Relaxed structures: Hf3ZrN2

Biaxial strain was applied to Hf3ZrN2 in the (001) plane. Positive strain is tensile. Indices refer to the conventional cell of the ordered crystal (Amm2). On the tetragonal axes of the simpler crystal in which Zr and Hf aren't told apart, (001) is of the type {110}. The atoms and the rest of the lattice relaxed, so that the only stress is the imposed one.

Hf3ZrN2 (Amm2), -1% biaxial strain in the (001) plane, relaxed in PBE (Quantum ESPRESSO):
{"group": "Amm2", "cell": {"a": 3.238, "b": 7.488, "c": 7.668}, "sites": [["Hf", "2b", 0.5, 0, 0.7957], ["Hf", "4d", 0, 0.2044, 0.5002], ["N", "2a", 0, 0, 0.9964], ["N", "2b", 0.5, 0, 0.5023], ["Zr", "2b", 0.5, 0, 0.2053]]}

Hf3ZrN2 (Amm2), -2% biaxial strain in the (001) plane, relaxed in PBE (Quantum ESPRESSO):
{"group": "Amm2", "cell": {"a": 3.206, "b": 7.413, "c": 7.716}, "sites": [["Hf", "2b", 0.5, 0, 0.7951], ["Hf", "4d", 0, 0.2044, 0.5002], ["N", "2a", 0, 0, 0.9964], ["N", "2b", 0.5, 0, 0.5023], ["Zr", "2b", 0.5, 0, 0.2058]]}

Hf3ZrN2 (Amm2), -3% biaxial strain in the (001) plane, relaxed in PBE (Quantum ESPRESSO):
{"group": "Amm2", "cell": {"a": 3.173, "b": 7.337, "c": 7.767}, "sites": [["Hf", "2b", 0.5, 0, 0.7945], ["Hf", "4d", 0, 0.2045, 0.5002], ["N", "2a", 0, 0, 0.9964], ["N", "2b", 0.5, 0, 0.5023], ["Zr", "2b", 0.5, 0, 0.2064]]}

Hf3ZrN2 (Amm2), -3% biaxial strain in the (001) plane, other dimensions held, relaxed in PBE (Quantum ESPRESSO):
{"group": "Amm2", "cell": {"a": 3.173, "b": 7.337, "c": 7.621}, "sites": [["Hf", "2b", 0.5, 0, 0.7944], ["Hf", "4d", 0, 0.2049, 0.5002], ["N", "2a", 0, 0, 0.9966], ["N", "2b", 0.5, 0, 0.5022], ["Zr", "2b", 0.5, 0, 0.2063]]}
